Relaxed structures: Ge2Sn3C3

A uniaxial stress strained Ge2Sn3C3 along [100]. Positive strain is tensile. Indices refer to the conventional cell of the ordered crystal (Pm). The atoms and the rest of the lattice relaxed, so that the only stress is the imposed one.

Ge2Sn3C3 (Pm), relaxed in LAK (VASP):
{"group": "Pm", "cell": {"a": 5.406, "b": 3.725, "c": 7.433, "beta": 90.26}, "sites": [["C", "1a", 0.7956, 0, 0.2364], ["C", "1b", 0.295, 0.5, 0.9747], ["C", "1b", 0.4311, 0.5, 0.7913], ["Ge", "1a", 0.962, 0, 0.4764], ["Ge", "1b", 0.2461, 0.5, 0.5352], ["Sn", "1a", 0.0527, 0, 0.0054], ["Sn", "1a", 0.6643, 0, 0.7521], ["Sn", "1b", 0.5532, 0.5, 0.2285]]}

Ge2Sn3C3 (Pm), -0.75% uniaxial strain along [100], relaxed in r2SCAN (VASP):
{"group": "Pm", "cell": {"a": 5.29, "b": 3.678, "c": 7.336, "beta": 90.35}, "sites": [["C", "1a", 0.7957, 0, 0.2376], ["C", "1b", 0.2943, 0.5, 0.9748], ["C", "1b", 0.4305, 0.5, 0.7901], ["Ge", "1a", 0.9635, 0, 0.4765], ["Ge", "1b", 0.2476, 0.5, 0.5356], ["Sn", "1a", 0.0518, 0, 0.0053], ["Sn", "1a", 0.6653, 0, 0.7507], ["Sn", "1b", 0.5514, 0.5, 0.2294]]}

Ge2Sn3C3 (Pm), -0.75% uniaxial strain along [100], relaxed in PBEsol (Quantum ESPRESSO):
{"group": "Pm", "cell": {"a": 5.276, "b": 3.657, "c": 7.303, "beta": 90.41}, "sites": [["C", "1a", 0.7951, 0, 0.2363], ["C", "1b", 0.2943, 0.5, 0.9748], ["C", "1b", 0.4299, 0.5, 0.792], ["Ge", "1a", 0.963, 0, 0.4756], ["Ge", "1b", 0.2501, 0.5, 0.5372], ["Sn", "1a", 0.0524, 0, 0.0047], ["Sn", "1a", 0.6645, 0, 0.7503], ["Sn", "1b", 0.5508, 0.5, 0.2292]]}

Ge2Sn3C3 (Pm), +0.75% uniaxial strain along [100], relaxed in r2SCAN (VASP):
{"group": "Pm", "cell": {"a": 5.369, "b": 3.665, "c": 7.299, "beta": 90.4}, "sites": [["C", "1a", 0.7962, 0, 0.2372], ["C", "1b", 0.2946, 0.5, 0.9752], ["C", "1b", 0.4296, 0.5, 0.7899], ["Ge", "1a", 0.9632, 0, 0.4773], ["Ge", "1b", 0.2475, 0.5, 0.5351], ["Sn", "1a", 0.052, 0, 0.0047], ["Sn", "1a", 0.6646, 0, 0.7512], ["Sn", "1b", 0.5524, 0.5, 0.2294]]}

Ge2Sn3C3 (Pm), +0.75% uniaxial strain along [100], relaxed in PBEsol (Quantum ESPRESSO):
{"group": "Pm", "cell": {"a": 5.355, "b": 3.641, "c": 7.265, "beta": 90.48}, "sites": [["C", "1a", 0.7957, 0, 0.2359], ["C", "1b", 0.2945, 0.5, 0.9753], ["C", "1b", 0.429, 0.5, 0.792], ["Ge", "1a", 0.9626, 0, 0.4764], ["Ge", "1b", 0.2503, 0.5, 0.5366], ["Sn", "1a", 0.0523, 0, 0.0041], ["Sn", "1a", 0.6638, 0, 0.7508], ["Sn", "1b", 0.5518, 0.5, 0.229]]}

Ge2Sn3C3 (Pm), +1.5% uniaxial strain along [100], relaxed in r2SCAN (VASP):
{"group": "Pm", "cell": {"a": 5.409, "b": 3.659, "c": 7.281, "beta": 90.44}, "sites": [["C", "1a", 0.7964, 0, 0.237], ["C", "1b", 0.2949, 0.5, 0.9753], ["C", "1b", 0.4292, 0.5, 0.7898], ["Ge", "1a", 0.963, 0, 0.4777], ["Ge", "1b", 0.2473, 0.5, 0.5349], ["Sn", "1a", 0.0521, 0, 0.0045], ["Sn", "1a", 0.6642, 0, 0.7514], ["Sn", "1b", 0.5529, 0.5, 0.2294]]}

Ge2Sn3C3 (Pm), +1.5% uniaxial strain along [100], relaxed in PBEsol (Quantum ESPRESSO):
{"group": "Pm", "cell": {"a": 5.395, "b": 3.633, "c": 7.246, "beta": 90.53}, "sites": [["C", "1a", 0.796, 0, 0.2357], ["C", "1b", 0.2947, 0.5, 0.9754], ["C", "1b", 0.4284, 0.5, 0.792], ["Ge", "1a", 0.9624, 0, 0.4769], ["Ge", "1b", 0.2505, 0.5, 0.5363], ["Sn", "1a", 0.0523, 0, 0.0038], ["Sn", "1a", 0.6634, 0, 0.751], ["Sn", "1b", 0.5523, 0.5, 0.2289]]}

Ge2Sn3C3 (Pm), +1.5% uniaxial strain along [100], relaxed in LAK (VASP):
{"group": "Pm", "cell": {"a": 5.485, "b": 3.715, "c": 7.4, "beta": 90.3}, "sites": [["C", "1a", 0.7962, 0, 0.2361], ["C", "1b", 0.2954, 0.5, 0.9749], ["C", "1b", 0.4303, 0.5, 0.7911], ["Ge", "1a", 0.9617, 0, 0.4771], ["Ge", "1b", 0.2459, 0.5, 0.5349], ["Sn", "1a", 0.0528, 0, 0.0048], ["Sn", "1a", 0.6635, 0, 0.7525], ["Sn", "1b", 0.5542, 0.5, 0.2285]]}

Ge2Sn3C3 (Pm), +1.5% uniaxial strain along [100], other dimensions held, relaxed in r2SCAN (VASP):
{"group": "Pm", "cell": {"a": 5.409, "b": 3.671, "c": 7.316, "beta": 90.4}, "sites": [["C", "1a", 0.7969, 0, 0.2374], ["C", "1b", 0.2948, 0.5, 0.9748], ["C", "1b", 0.4294, 0.5, 0.7902], ["Ge", "1a", 0.963, 0, 0.4775], ["Ge", "1b", 0.247, 0.5, 0.5351], ["Sn", "1a", 0.0517, 0, 0.0046], ["Sn", "1a", 0.6643, 0, 0.7514], ["Sn", "1b", 0.553, 0.5, 0.229]]}

Ge2Sn3C3 (Pm), +1.5% uniaxial strain along [100], other dimensions held, relaxed in PBEsol (Quantum ESPRESSO):
{"group": "Pm", "cell": {"a": 5.395, "b": 3.65, "c": 7.282, "beta": 90.42}, "sites": [["C", "1a", 0.7964, 0, 0.236], ["C", "1b", 0.2948, 0.5, 0.9748], ["C", "1b", 0.4285, 0.5, 0.792], ["Ge", "1a", 0.9623, 0, 0.4767], ["Ge", "1b", 0.2498, 0.5, 0.5368], ["Sn", "1a", 0.0523, 0, 0.0039], ["Sn", "1a", 0.6635, 0, 0.751], ["Sn", "1b", 0.5525, 0.5, 0.2289]]}
